Relaxed structures: Ti4GeN2

In Ti4GeN2, one Ti atom in 24 (14-fold site) was replaced by Zr, Sn or Pb. All runs used one cell of 42 atoms, in which the atoms and the lattice relaxed.

Zr substituting for Ti (14-fold site) in Ti4GeN2 (Cmcm), 1 in 24, relaxed in r2SCAN:
{"group": "Amm2", "cell": {"a": 10.694, "b": 9.584, "c": 10.21}, "sites": [["Ge", "2a", 0, 0, 0.4447], ["Ge", "2b", 0.5, 0, 0.2237], ["Ge", "4d", 0, 0.1736, 0.9501], ["Ge", "4e", 0.5, 0.1668, 0.724], ["N", "4c", 0.197, 0, 0.6984], ["N", "4c", 0.3124, 0, 0.9677], ["N", "8f", 0.1898, 0.1658, 0.1991], ["N", "8f", 0.3129, 0.1665, 0.467], ["Ti", "2b", 0.5, 0, 0.9168], ["Ti", "4c", 0.1467, 0, 0.0722], ["Ti", "4c", 0.2507, 0, 0.3317], ["Ti", "4c", 0.357, 0, 0.5906], ["Ti", "4d", 0, 0.1658, 0.248], ["Ti", "4e", 0.5, 0.1671, 0.4154], ["Ti", "8f", 0.15, 0.1664, 0.5742], ["Ti", "8f", 0.2534, 0.1679, 0.833], ["Ti", "8f", 0.3548, 0.1662, 0.0926], ["Zr", "2a", 0, 0, 0.7551]]}

Zr substituting for Ti (14-fold site) in Ti4GeN2 (Cmcm), 1 in 24, relaxed in PBEsol:
{"group": "Amm2", "cell": {"a": 10.654, "b": 9.5, "c": 10.117}, "sites": [["Ge", "2a", 0, 0, 0.446], ["Ge", "2b", 0.5, 0, 0.2221], ["Ge", "4d", 0, 0.1736, 0.9516], ["Ge", "4e", 0.5, 0.1668, 0.7226], ["N", "4c", 0.1971, 0, 0.6991], ["N", "4c", 0.3123, 0, 0.9671], ["N", "8f", 0.1897, 0.1659, 0.1996], ["N", "8f", 0.3129, 0.1665, 0.4664], ["Ti", "2b", 0.5, 0, 0.9171], ["Ti", "4c", 0.1473, 0, 0.0728], ["Ti", "4c", 0.2506, 0, 0.3318], ["Ti", "4c", 0.3565, 0, 0.59], ["Ti", "4d", 0, 0.1657, 0.2479], ["Ti", "4e", 0.5, 0.1671, 0.4156], ["Ti", "8f", 0.1506, 0.1662, 0.5747], ["Ti", "8f", 0.2535, 0.1678, 0.833], ["Ti", "8f", 0.3541, 0.1662, 0.0921], ["Zr", "2a", 0, 0, 0.755]]}

Zr substituting for Ti (14-fold site) in Ti4GeN2 (Cmcm), 1 in 24, relaxed in HSE06:
{"group": "Amm2", "cell": {"a": 10.636, "b": 9.558, "c": 10.144}, "sites": [["Ge", "2a", 0, 0, 0.4448], ["Ge", "2b", 0.5, 0, 0.2236], ["Ge", "4d", 0, 0.1737, 0.9504], ["Ge", "4e", 0.5, 0.1669, 0.7239], ["N", "4c", 0.1969, 0, 0.6981], ["N", "4c", 0.3128, 0, 0.9678], ["N", "8f", 0.1894, 0.1658, 0.199], ["N", "8f", 0.3134, 0.1664, 0.4672], ["Ti", "2b", 0.5, 0, 0.917], ["Ti", "4c", 0.1474, 0, 0.0726], ["Ti", "4c", 0.2507, 0, 0.3316], ["Ti", "4c", 0.3563, 0, 0.5904], ["Ti", "4d", 0, 0.1659, 0.2476], ["Ti", "4e", 0.5, 0.1671, 0.4156], ["Ti", "8f", 0.1509, 0.1664, 0.5746], ["Ti", "8f", 0.2532, 0.1678, 0.833], ["Ti", "8f", 0.354, 0.1662, 0.0923], ["Zr", "2a", 0, 0, 0.7546]]}

Sn substituting for Ti (14-fold site) in Ti4GeN2 (Cmcm), 1 in 24, relaxed in r2SCAN:
{"group": "Amm2", "cell": {"a": 10.829, "b": 9.42, "c": 10.298}, "sites": [["Ge", "2a", 0, 0, 0.4337], ["Ge", "2b", 0.5, 0, 0.2236], ["Ge", "4d", 0, 0.1649, 0.9545], ["Ge", "4e", 0.5, 0.1633, 0.7251], ["N", "4c", 0.2097, 0, 0.698], ["N", "4c", 0.311, 0, 0.9713], ["N", "8f", 0.1893, 0.1708, 0.2012], ["N", "8f", 0.3137, 0.1673, 0.4657], ["Sn", "2a", 0, 0, 0.7375], ["Ti", "2b", 0.5, 0, 0.9246], ["Ti", "4c", 0.149, 0, 0.0816], ["Ti", "4c", 0.252, 0, 0.3309], ["Ti", "4c", 0.3599, 0, 0.5855], ["Ti", "4d", 0, 0.1792, 0.2495], ["Ti", "4e", 0.5, 0.1692, 0.4143], ["Ti", "8f", 0.1517, 0.1637, 0.5706], ["Ti", "8f", 0.2616, 0.1649, 0.8324], ["Ti", "8f", 0.3551, 0.1681, 0.0948]]}

Sn substituting for Ti (14-fold site) in Ti4GeN2 (Cmcm), 1 in 24, relaxed in PBEsol:
{"group": "Amm2", "cell": {"a": 10.783, "b": 9.344, "c": 10.209}, "sites": [["Ge", "2a", 0, 0, 0.4344], ["Ge", "2b", 0.5, 0, 0.222], ["Ge", "4d", 0, 0.1656, 0.9558], ["Ge", "4e", 0.5, 0.1635, 0.7241], ["N", "4c", 0.21, 0, 0.6981], ["N", "4c", 0.3112, 0, 0.9708], ["N", "8f", 0.1896, 0.1706, 0.2016], ["N", "8f", 0.3139, 0.1672, 0.4652], ["Sn", "2a", 0, 0, 0.7377], ["Ti", "2b", 0.5, 0, 0.9247], ["Ti", "4c", 0.1492, 0, 0.0816], ["Ti", "4c", 0.2514, 0, 0.3313], ["Ti", "4c", 0.3599, 0, 0.585], ["Ti", "4d", 0, 0.1793, 0.2491], ["Ti", "4e", 0.5, 0.1691, 0.4144], ["Ti", "8f", 0.1525, 0.1635, 0.5713], ["Ti", "8f", 0.2604, 0.1647, 0.8329], ["Ti", "8f", 0.3543, 0.168, 0.0943]]}

Sn substituting for Ti (14-fold site) in Ti4GeN2 (Cmcm), 1 in 24, relaxed in HSE06:
{"group": "Amm2", "cell": {"a": 10.776, "b": 9.393, "c": 10.226}, "sites": [["Ge", "2a", 0, 0, 0.4338], ["Ge", "2b", 0.5, 0, 0.2235], ["Ge", "4d", 0, 0.1655, 0.9555], ["Ge", "4e", 0.5, 0.1634, 0.7251], ["N", "4c", 0.2099, 0, 0.6979], ["N", "4c", 0.3115, 0, 0.9717], ["N", "8f", 0.1888, 0.1706, 0.2012], ["N", "8f", 0.3142, 0.1675, 0.4657], ["Sn", "2a", 0, 0, 0.737], ["Ti", "2b", 0.5, 0, 0.9247], ["Ti", "4c", 0.1496, 0, 0.0817], ["Ti", "4c", 0.252, 0, 0.3305], ["Ti", "4c", 0.3596, 0, 0.5845], ["Ti", "4d", 0, 0.1798, 0.2491], ["Ti", "4e", 0.5, 0.1694, 0.4145], ["Ti", "8f", 0.1527, 0.164, 0.5709], ["Ti", "8f", 0.2608, 0.1647, 0.8325], ["Ti", "8f", 0.3542, 0.1683, 0.0947]]}

Pb substituting for Ti (14-fold site) in Ti4GeN2 (Cmcm), 1 in 24, relaxed in r2SCAN:
{"group": "Amm2", "cell": {"a": 10.922, "b": 9.418, "c": 10.301}, "sites": [["Ge", "2a", 0, 0, 0.4354], ["Ge", "2b", 0.5, 0, 0.2223], ["Ge", "4d", 0, 0.1722, 0.9622], ["Ge", "4e", 0.5, 0.1638, 0.7242], ["N", "4c", 0.2169, 0, 0.6969], ["N", "4c", 0.311, 0, 0.9707], ["N", "8f", 0.1902, 0.1708, 0.2018], ["N", "8f", 0.3149, 0.1674, 0.465], ["Pb", "2a", 0, 0, 0.7447], ["Ti", "2b", 0.5, 0, 0.9246], ["Ti", "4c", 0.1492, 0, 0.0808], ["Ti", "4c", 0.2534, 0, 0.3291], ["Ti", "4c", 0.3631, 0, 0.5831], ["Ti", "4d", 0, 0.1781, 0.2487], ["Ti", "4e", 0.5, 0.1698, 0.4133], ["Ti", "8f", 0.1561, 0.1622, 0.572], ["Ti", "8f", 0.2655, 0.1648, 0.8309], ["Ti", "8f", 0.3552, 0.1675, 0.0941]]}

Pb substituting for Ti (14-fold site) in Ti4GeN2 (Cmcm), 1 in 24, relaxed in PBEsol:
{"group": "Amm2", "cell": {"a": 10.866, "b": 9.346, "c": 10.213}, "sites": [["Ge", "2a", 0, 0, 0.436], ["Ge", "2b", 0.5, 0, 0.2209], ["Ge", "4d", 0, 0.1728, 0.9629], ["Ge", "4e", 0.5, 0.1638, 0.7233], ["N", "4c", 0.2169, 0, 0.6971], ["N", "4c", 0.3114, 0, 0.9703], ["N", "8f", 0.1902, 0.1705, 0.2018], ["N", "8f", 0.315, 0.1673, 0.4644], ["Pb", "2a", 0, 0, 0.745], ["Ti", "2b", 0.5, 0, 0.9248], ["Ti", "4c", 0.1494, 0, 0.0805], ["Ti", "4c", 0.2525, 0, 0.3297], ["Ti", "4c", 0.3629, 0, 0.5826], ["Ti", "4d", 0, 0.1782, 0.2481], ["Ti", "4e", 0.5, 0.1697, 0.4133], ["Ti", "8f", 0.1564, 0.162, 0.5726], ["Ti", "8f", 0.2638, 0.1647, 0.8318], ["Ti", "8f", 0.3544, 0.1675, 0.0938]]}

Pb substituting for Ti (14-fold site) in Ti4GeN2 (Cmcm), 1 in 24, relaxed in HSE06:
{"group": "Amm2", "cell": {"a": 10.863, "b": 9.389, "c": 10.236}, "sites": [["Ge", "2a", 0, 0, 0.4355], ["Ge", "2b", 0.5, 0, 0.2222], ["Ge", "4d", 0, 0.1723, 0.9627], ["Ge", "4e", 0.5, 0.1639, 0.7241], ["N", "4c", 0.217, 0, 0.6967], ["N", "4c", 0.3115, 0, 0.9711], ["N", "8f", 0.1896, 0.1704, 0.2019], ["N", "8f", 0.3154, 0.1674, 0.465], ["Pb", "2a", 0, 0, 0.7441], ["Ti", "2b", 0.5, 0, 0.9246], ["Ti", "4c", 0.1497, 0, 0.081], ["Ti", "4c", 0.2535, 0, 0.3285], ["Ti", "4c", 0.3628, 0, 0.5821], ["Ti", "4d", 0, 0.1789, 0.2485], ["Ti", "4e", 0.5, 0.1699, 0.4135], ["Ti", "8f", 0.157, 0.1625, 0.5724], ["Ti", "8f", 0.2645, 0.1645, 0.8311], ["Ti", "8f", 0.3543, 0.1677, 0.0939]]}
